Monoclinic La8Bi2As3PTe2 from first principles

This crystal was derived from La4SbAs2Te (P2/m) by replacing Sb by Bi, then replacing 25% of the As by P in an ordered pattern.

Structure relaxed by r2SCAN in our DFT code. Relaxed separately: the hybrid HSE06 (our DFT code) and PBEsol (our DFT code).

Computing times, on virtual CPUs of a shared AMD EPYC server
Method | k-points | One run
r2SCAN (our DFT code) | 4×4×4 | 97 s on 2 CPUs
r2SCAN (VASP) | 4×4×4 | not given
PBEsol (our DFT code) | 4×4×4 | 1.9 min on 1 CPU
r2SCAN+SOC (our DFT code) | 4×4×4 | 2.2 min on 6 CPUs
HSE12s (our DFT code) | 4×4×4 | 1.7 min on 8 CPUs
HSE06 (our DFT code) | 4×4×4 | 1.7 min on 8 CPUs
One run is the wall time to compute the 16-atom cell from scratch, at fixed geometry with those k-points, plus any analysis of its bands, orbitals and charges, which differs between methods.

The formation energy's elemental references include orthorhombic P. HSE06 tends to make a metal's bands too wide and its moments too large, so a GGA is often nearer to measurement. The density of states is a broadened average over interpolated bands, and can be 20% or more from the value at the Fermi level itself. The k-mesh alone can make changes of about 3% in the density of states, so its trend here is hardly resolved.

{"space_group": "C2/m (No. 12)", "abc_angstrom": [15.503, 8.952, 9.058], "angles": [90, 124.83, 90], "sites": [["P", "2c", 0, 0, 0.5], ["As", "2d", 0, 0.5, 0.5], ["As", "4f", 0.25, 0.25, 0.5], ["Bi", "4e", 0.25, 0.25, 0], ["Te", "2b", 0, 0.5, 0], ["Te", "2a", 0, 0, 0], ["La", "8j", 0.0068, 0.2475, 0.2751], ["La", "4i", 0.2403, 0, 0.7272], ["La", "4i", 0.2575, 0, 0.2709]]}

Property | r2SCAN | HSE06 | PBEsol
Formation energy (eV/atom) | −1.743 | −1.728 | −1.473
Volume per atom (Å³) | 32.25 | 31.84 | 30.83
Bulk modulus (GPa) | n/a | 64 | 65
Density of states within 0.4 eV of E_F (states/eV per atom) | 0.33 | 0.28 | 0.34
Shear modulus (GPa) | n/a | 38 | 36
Debye temperature from elasticity (K) | n/a | 248 | 241

It has no band gap in r2SCAN, and the states at the Fermi level are mainly La d. It has none in HSE12s or HSE06 either.

At 0 K, PBEsol finds no imaginary vibration at the zone centre.